Relaxed structures: PbCd3SSe3

In PbCd3SSe3, one Pb atom in 4 was replaced by Cu, Sn or Sb. All runs used one cell of 32 atoms, in which the atoms and the lattice relaxed.

Cu substituting for Pb in PbCd3SSe3 (Pmm2), 1 in 4, relaxed in r2SCAN:
{"group": "Fmm2", "cell": {"a": 17.253, "b": 17.534, "c": 12.234}, "sites": [["Cd", "8b", 0.25, 0.25, 0.1159], ["Cd", "8c", 0, 0.2385, 0.6189], ["Cd", "16e", 0.118, 0.1337, 0.8727], ["Cd", "16e", 0.1226, 0.1319, 0.3839], ["Cu", "4a", 0, 0, 0.6221], ["Pb", "4a", 0, 0, 0.1375], ["Pb", "8d", 0.242, 0, 0.6257], ["S", "16e", 0.1245, 0.2483, 0.0038], ["Se", "8c", 0, 0.114, 0.7383], ["Se", "8c", 0, 0.1462, 0.2575], ["Se", "8d", 0.1053, 0, 0.4934], ["Se", "8d", 0.1258, 0, 0.9817], ["Se", "16e", 0.2495, 0.1355, 0.259]]}

Cu substituting for Pb in PbCd3SSe3 (Pmm2), 1 in 4, relaxed in PBEsol:
{"group": "Fmm2", "cell": {"a": 17.1, "b": 17.338, "c": 12.155}, "sites": [["Cd", "8b", 0.25, 0.25, 0.115], ["Cd", "8c", 0, 0.2394, 0.6188], ["Cd", "16e", 0.1185, 0.1343, 0.8725], ["Cd", "16e", 0.1226, 0.1309, 0.3842], ["Cu", "4a", 0, 0, 0.6277], ["Pb", "4a", 0, 0, 0.1345], ["Pb", "8d", 0.2415, 0, 0.6252], ["S", "16e", 0.1244, 0.2487, 0.0035], ["Se", "8c", 0, 0.1146, 0.739], ["Se", "8c", 0, 0.1448, 0.2573], ["Se", "8d", 0.1034, 0, 0.4955], ["Se", "8d", 0.1272, 0, 0.98], ["Se", "16e", 0.2491, 0.1357, 0.2587]]}

Sn substituting for Pb in PbCd3SSe3 (Pmm2), 1 in 4, relaxed in r2SCAN:
{"group": "Fmm2", "cell": {"a": 17.329, "b": 18.182, "c": 12.272}, "sites": [["Cd", "8b", 0.25, 0.25, 0.1217], ["Cd", "8c", 0, 0.2494, 0.6211], ["Cd", "16e", 0.1243, 0.1379, 0.38], ["Cd", "16e", 0.1247, 0.137, 0.8799], ["Pb", "4a", 0, 0, 0.1274], ["Pb", "8d", 0.2467, 0, 0.6273], ["S", "16e", 0.1251, 0.2498, 0.0071], ["Se", "8c", 0, 0.1365, 0.7559], ["Se", "8c", 0, 0.1378, 0.2559], ["Se", "8d", 0.1194, 0, 0.4702], ["Se", "8d", 0.1271, 0, 0.9723], ["Se", "16e", 0.2496, 0.1373, 0.2575], ["Sn", "4a", 0, 0, 0.6255]]}

Sn substituting for Pb in PbCd3SSe3 (Pmm2), 1 in 4, relaxed in PBEsol:
{"group": "Fmm2", "cell": {"a": 17.187, "b": 17.916, "c": 12.236}, "sites": [["Cd", "8b", 0.25, 0.25, 0.1215], ["Cd", "8c", 0, 0.2492, 0.6212], ["Cd", "16e", 0.1244, 0.138, 0.38], ["Cd", "16e", 0.1247, 0.1374, 0.88], ["Pb", "4a", 0, 0, 0.1263], ["Pb", "8d", 0.2469, 0, 0.6264], ["S", "16e", 0.1251, 0.2499, 0.0077], ["Se", "8c", 0, 0.1355, 0.7561], ["Se", "8c", 0, 0.1374, 0.2563], ["Se", "8d", 0.1198, 0, 0.4701], ["Se", "8d", 0.1269, 0, 0.9717], ["Se", "16e", 0.2497, 0.137, 0.2578], ["Sn", "4a", 0, 0, 0.6253]]}

Sb substituting for Pb in PbCd3SSe3 (Pmm2), 1 in 4, spin-polarized, relaxed in r2SCAN:
{"group": "Fmm2", "cell": {"a": 17.072, "b": 17.964, "c": 12.296}, "sites": [["Cd", "8b", 0.25, 0.25, 0.125], ["Cd", "8c", 0, 0.2205, 0.6292], ["Cd", "16e", 0.1186, 0.1291, 0.8986], ["Cd", "16e", 0.1265, 0.1523, 0.3648], ["Pb", "4a", 0, 0, 0.1756], ["Pb", "8d", 0.2213, 0, 0.6278], ["S", "16e", 0.1239, 0.2496, 0.5121], ["Sb", "4a", 0, 0, 0.5421], ["Se", "8c", 0, 0.1089, 0.7666], ["Se", "8c", 0, 0.1575, 0.2467], ["Se", "8d", 0.1182, 0, 0.4095], ["Se", "8d", 0.1331, 0, 0.0165], ["Se", "16e", 0.2417, 0.1342, 0.7594]]}

Sb substituting for Pb in PbCd3SSe3 (Pmm2), 1 in 4, spin-polarized, relaxed in PBEsol:
{"group": "Fmm2", "cell": {"a": 16.904, "b": 17.813, "c": 12.099}, "sites": [["Cd", "8b", 0.25, 0.25, 0.1261], ["Cd", "8c", 0, 0.2193, 0.6279], ["Cd", "16e", 0.1181, 0.1276, 0.8989], ["Cd", "16e", 0.1268, 0.1531, 0.3658], ["Pb", "4a", 0, 0, 0.184], ["Pb", "8d", 0.2195, 0, 0.6247], ["S", "16e", 0.1239, 0.2488, 0.0125], ["Sb", "4a", 0, 0, 0.5442], ["Se", "8c", 0, 0.1056, 0.7629], ["Se", "8c", 0, 0.159, 0.2473], ["Se", "8d", 0.1182, 0, 0.4049], ["Se", "8d", 0.1322, 0, 0.019], ["Se", "16e", 0.2413, 0.1331, 0.7593]]}
